Relaxed structures: Sc2Sb2SeTe5

Films of Sc2Sb2SeTe5 with (010) faces were cut to different thicknesses. Each has the bulk's composition, and bare surfaces. Indices refer to the conventional cell of the ordered crystal (Cm). The in-plane lattice was held at the bulk's, and all atoms relaxed.

Sc2Sb2SeTe5 (Cm), relaxed in PBEsol (VASP):
{"group": "Cm", "cell": {"a": 14.533, "b": 3.987, "c": 9.332, "beta": 91.27}, "sites": [["Sb", "2a", 0.0094, 0, 0.7857], ["Sb", "2a", 0.2751, 0.5, 0.7923], ["Sc", "2a", 0.2163, 0, 0.2585], ["Sc", "2a", 0.4872, 0.5, 0.1363], ["Se", "2a", 0.4356, 0, 0.6348], ["Te", "2a", 0.0632, 0.5, 0.3424], ["Te", "2a", 0.1394, 0.5, 0.0314], ["Te", "2a", 0.177, 0, 0.6196], ["Te", "2a", 0.3408, 0.5, 0.3676], ["Te", "2a", 0.356, 0, 0.0313]]}

The (010) surface of Sc2Sb2SeTe5 (Cm), 4.0 Å film, relaxed in PBEsol (VASP):
20
Lattice="9.3313 -0.0088 0 -0.3053 14.5309 0 0 0 14.9911" pbc="T T F"
Te 8.344 2.977 5.629
Te 7.791 8.733 5.582
Te 3.084 4.522 6.092
Sb 1.151 6.638 6.173
Te 0.097 13.458 6.177
Te 5.491 12.978 6.427
Sc 7.514 0.527 6.847
Sc 7.615 11.285 6.759
Se 2.774 8.406 7.182
Sb 1.114 10.352 7.405
Sb 1.267 3.086 7.586
Se 2.927 1.141 7.809
Sc 7.362 7.792 8.144
Sc 7.767 4.019 8.233
Te 5.644 5.712 8.564
Te 0.25 6.193 8.814
Sb 0.999 13.904 8.818
Te 2.932 11.788 8.899
Te 7.944 1.467 9.41
Te 8.192 10.243 9.362

The (010) surface of Sc2Sb2SeTe5 (Cm), 6.0 Å film, relaxed in PBEsol (VASP):
30
Lattice="9.3313 -0.0088 0 -0.3053 14.5309 0 0 0 16.9821" pbc="T T F"
Te 8.87 9.033 4.589
Sb 2.318 6.99 6.11
Te 8.74 2.326 6.325
Te 3.403 4.491 6.445
Te 8.306 13.221 6.404
Te 5.394 13.974 6.379
Se 3.143 0.235 6.525
Sb 0.464 10.73 6.614
Sc 6.646 4.202 6.894
Sc 8.827 7.509 6.92
Sc 7.656 0.74 8.491
Te 5.331 2.421 8.491
Sb 1.66 2.898 8.491
Te 9.004 5.005 8.491
Te 6.192 6.639 8.491
Se 1.621 8.184 8.491
Te 7.745 9.746 8.491
Te 3.708 11.099 8.491
Sc 6.244 12.304 8.491
Sb 2 13.343 8.491
Sc 6.646 4.202 10.088
Sc 8.827 7.509 10.062
Sb 0.464 10.73 10.368
Se 3.143 0.235 10.457
Te 3.403 4.491 10.537
Te 8.306 13.221 10.578
Te 5.394 13.974 10.603
Te 8.74 2.326 10.658
Sb 2.318 6.99 10.872
Te 8.87 9.033 12.393

The (010) surface of Sc2Sb2SeTe5 (Cm), 8.0 Å film, relaxed in PBEsol (VASP):
40
Lattice="9.3313 -0.0088 0 -0.3053 14.5309 0 0 0 18.9732" pbc="T T F"
Te 3.322 4.86 5.56
Sb 2.104 7.388 5.837
Te 8.655 2.259 5.895
Te 6.348 9.406 6.139
Te 5.52 13.537 6.347
Se 3.463 0.241 6.486
Te 8.687 12.708 6.846
Sc 6.804 4.131 7.007
Sc 8.313 7.756 7.043
Sb 1.798 3.199 7.287
Sb 1.685 10.213 7.33
Sc 7.692 0.422 7.953
Te -0.087 5.236 7.982
Se 3.23 8.142 8.085
Sc 6.484 11.349 8.179
Sb 1.687 14.196 8.542
Te 5.585 2.336 8.638
Te 6.232 6.392 8.634
Te 8.858 9.593 9.085
Te 3.212 11.848 9.12
Te 9.011 2.327 9.888
Te 3.364 4.583 9.853
Te 5.432 9.601 10.335
Te 6.08 13.657 10.339
Sb 1.839 6.931 10.431
Sc 6.637 4.084 10.794
Se 3.383 0.877 10.889
Sc 7.539 7.687 11.02
Te -0.24 12.502 10.991
Sb 1.837 2.948 11.643
Sb 1.645 10.464 11.686
Sc 8.466 0.491 11.93
Sc 6.652 11.397 11.966
Te 8.839 5.442 12.128
Se 3.31 7.506 12.487
Te 5.672 6.271 12.627
Te 6.5 2.141 12.834
Sb 2.257 0.122 13.136
Te 8.502 9.524 13.078
Te 3.169 12.126 13.413
